Crystal record: LiCrRhO4 (Imma)

The starting structure is that of LiMnRhO4 (Imma), with Mn replaced by Cr.

Method
VASP relaxed the atoms and the lattice in PBE+U, with PBE PAW potentials (Li_sv, O, Cr_pv, Rh_pv), a 520 eV cutoff, Gaussian smearing of 0.05 eV, U = 3.7 eV on Cr d and 5×5×5 k-points along the computed cell's own vectors. r2SCAN was run once at that geometry, with no U, from the same starting spins. Its potential for Cr has the 3p shell in the core. The spins are collinear and spin–orbit coupling is left out, so no moment has an orbital part. An atom's moment is the part within a sphere round it, so the atoms' moments needn't add up to the cell's. In a test, such moments on V to Ni lay typically 0.2 to 0.4 μB from measured ordered moments. In a test, a search of spin orders like the one below ended with antiparallel spins for three in four known antiferromagnets, and with parallel ones for seven in eight ferromagnets.

Computing times, on virtual CPUs of a shared server
Method | k-points | Work | Runs | Total CPU time
PBE+U (VASP) | 5×5×5 | 1 cell of 14 atoms, relaxed | 8 | 1.8 h
r2SCAN (VASP) | 5×5×5 | 1 cell of 14 atoms, fixed geometry | 1 | 25 min
A total includes any relaxation, mostly from another method's geometry, and further runs for band edges, spin states, other properties or references, whose cells and meshes can differ.

In a metal, r2SCAN tends to overstate moments. The PBE+U formation energy is against the pure elements, each relaxed by the same method but with no U on Cr. It includes the fitted corrections of Wang et al. (2021) that the Materials Project uses: −0.687 eV for each O and −1.999 eV for each Cr. In a test on known compounds, such values lay typically 0.05 eV per atom from measured enthalpies, and over 0.18 in one case of ten. It doesn't show whether the crystal is stable against other compounds.

Structure
The crystal is orthorhombic, Imma (No. 74), with a = 5.952 Å, b = 6.107 Å, c = 8.371 Å. These and the sites are of the conventional cell, and the computed one has 14 atoms.

Element | Site | Position | Spin moment in PBE+U (μB) | Spin moment in r2SCAN (μB)
Li | 4e | 0, 3/4, 0.1347 | 0.00 | 0.00
O | 8h | 0, 0.0278, 0.2604 | −0.09 | −0.08
O | 8i | 0.2776, 1/4, 0.0070 | −0.08 | −0.07
Cr | 4c | 1/4, 1/4, 1/4 | 2.92 | 2.76
Rh | 4b | 0, 0, 1/2 | −0.55 | −0.49

Results
Property | Method and value
Net spin moment of the 14-atom cell | PBE+U gives 4.09 μB, r2SCAN gives 4.00 μB
Formation energy | PBE+U gives −1.907 eV/atom
Volume | PBE+U gives 10.87 Å³ per atom

In PBE+U the state given has antiparallel spins that don't cancel, and no gap or one of under 0.1 eV. Its spins started with sizes of 4 μB on Cr and 1 μB on Rh. The crystal was first relaxed from a start with parallel spins, and two other patterns of signs were then tried at that geometry. The lower lay 23 meV per atom of Cr or Rh below the first state, so it was relaxed in its turn and is the one given. The first had parallel spins, with a net moment of 7.20 μB for this cell. An order that wasn't tried may lie lower. The relaxation kept the symmetry of the atoms and their starting spins. Any distortions of under 0.02 Å were then averaged out.